Relaxed structures: BeSe

In BeSe, a fraction x of the Se atoms was replaced by O. Every composition used one cell of 8 atoms with 4 of these sites, and the atoms and the lattice relaxed.

BeSe (F-43m), relaxed in mBEEF (VASP):
{"group": "F-43m", "cell": {"a": 5.15}, "sites": [["Be", "4a", 0, 0, 0], ["Se", "4c", 0.25, 0.25, 0.25]]}

Be4Se3O (P-43m), relaxed in PBEsol (VASP):
{"group": "P-43m", "cell": {"a": 4.812}, "sites": [["Be", "4e", 0.2877, 0.2877, 0.2877], ["O", "1b", 0.5, 0.5, 0.5], ["Se", "3d", 0, 0, 0.5]]}

Be4Se3O (P-43m), relaxed in LDA (GPAW):
{"group": "P-43m", "cell": {"a": 4.773}, "sites": [["Be", "4e", 0.2876, 0.2876, 0.2876], ["O", "1b", 0.5, 0.5, 0.5], ["Se", "3d", 0, 0, 0.5]]}

Be4Se3O (P-43m), relaxed in mBEEF (VASP):
{"group": "P-43m", "cell": {"a": 4.823}, "sites": [["Be", "4e", 0.2857, 0.2857, 0.2857], ["O", "1b", 0.5, 0.5, 0.5], ["Se", "3d", 0, 0, 0.5]]}

Be4Se3O (P-43m), relaxed in rSCAN (VASP):
{"group": "P-43m", "cell": {"a": 4.829}, "sites": [["Be", "4e", 0.287, 0.287, 0.287], ["O", "1b", 0.5, 0.5, 0.5], ["Se", "3d", 0, 0, 0.5]]}

Be4SeO3 (P-43m), relaxed in r2SCAN (VASP):
{"group": "P-43m", "cell": {"a": 4.193}, "sites": [["Be", "4e", 0.2213, 0.2213, 0.2213], ["O", "3d", 0, 0, 0.5], ["Se", "1b", 0.5, 0.5, 0.5]]}

Be4SeO3 (P-43m), relaxed in PBEsol (VASP):
{"group": "P-43m", "cell": {"a": 4.182}, "sites": [["Be", "4e", 0.2205, 0.2205, 0.2205], ["O", "3d", 0, 0, 0.5], ["Se", "1b", 0.5, 0.5, 0.5]]}

Be4SeO3 (P-43m), relaxed in LDA (GPAW):
{"group": "P-43m", "cell": {"a": 4.151}, "sites": [["Be", "4e", 0.2204, 0.2204, 0.2204], ["O", "3d", 0, 0, 0.5], ["Se", "1b", 0.5, 0.5, 0.5]]}

Be4SeO3 (P-43m), relaxed in rSCAN (VASP):
{"group": "P-43m", "cell": {"a": 4.181}, "sites": [["Be", "4e", 0.2211, 0.2211, 0.2211], ["O", "3d", 0, 0, 0.5], ["Se", "1b", 0.5, 0.5, 0.5]]}

BeO (F-43m), relaxed in LDA (GPAW):
{"group": "F-43m", "cell": {"a": 3.783}, "sites": [["Be", "4a", 0, 0, 0], ["O", "4c", 0.25, 0.25, 0.25]]}

BeO (F-43m), relaxed in mBEEF (VASP):
{"group": "F-43m", "cell": {"a": 3.798}, "sites": [["Be", "4a", 0, 0, 0], ["O", "4c", 0.25, 0.25, 0.25]]}

BeO (F-43m), relaxed in rSCAN (VASP):
{"group": "F-43m", "cell": {"a": 3.79}, "sites": [["Be", "4a", 0, 0, 0], ["O", "4c", 0.25, 0.25, 0.25]]}
